Crystal record: PbCdZn2Se4 (R3m)

The starting structure is that of CdSe (F-43m), with 1/2 of the Cd replaced by Zn and 1/4 of the Cd replaced by Pb in one ordered arrangement.

How was it computed?
PBE: plane-wave DFT (Quantum ESPRESSO), gave the structure
HSEsol: hybrid DFT (our DFT code), at the PBE geometry
PET-OMat-S: machine-learned potential, relaxed for itself

Computing times, on virtual CPUs of a shared Intel Xeon (Granite Rapids) server
Method | k-points | One run
PBE (Quantum ESPRESSO) | 7×7×7 | not given
r2SCAN (our DFT code) | 7×7×7 | 3.2 min on 1 CPU
HSEsol (our DFT code) | 4×4×4 | 4.9 min on 2 CPUs
PET-OMat-S | n/a | under 1 s on 1 CPU
One run is the wall time to compute the 8-atom cell from scratch, at fixed geometry with those k-points, plus any analysis of its bands, orbitals and charges, which differs between methods.

A machine-learned potential finds that this structure, once disturbed, distorts and gains at least 44 meV per atom. The HSEsol k-mesh misses a band edge, which was reached by a step of 0.15 eV along the PBE bands. Spin-orbit coupling is left out of the properties listed below, though the crystal holds Pb.

Where are the atoms?
data_PbCdZn2Se4
_symmetry_space_group_name_H-M 'R3m'
_symmetry_Int_Tables_number 160
_cell_length_a 4.209
_cell_length_b 4.209
_cell_length_c 44.811
_cell_angle_alpha 90
_cell_angle_beta 90
_cell_angle_gamma 120
loop_
_atom_site_label
_atom_site_fract_x
_atom_site_fract_y
_atom_site_fract_z
Zn1 0 0 0.4974
Zn2 0 0 0.7588
Se1 0 0 0.303
Se2 0 0 0.5538
Se3 0 0 0.8152
Se4 0 0 0.0755
Cd1 0 0 0.2423
Pb1 0 0 0.004

Zn has 4 Se at 2.52 to 2.54 Å; Cd has 4 Se at 2.62 to 2.72 Å; Pb has 4 Se at 2.88 to 3.20 Å.

What is known of its stability?
At 0 K, PET-OMat-S finds a vibration that is very soft or unstable.

What does the calculation predict?
Method | Band gap (eV) | Formation energy (eV/atom) | Volume per atom (Å³)
PBE | 1.01 | −0.553 | 28.65
HSEsol | 1.53 | n/a | n/a
PET-OMat-S | n/a | −0.562 | 28.71

In PBE the gap is indirect; the valence edge is mainly Se p; the conduction edge is mainly Zn s and Se s.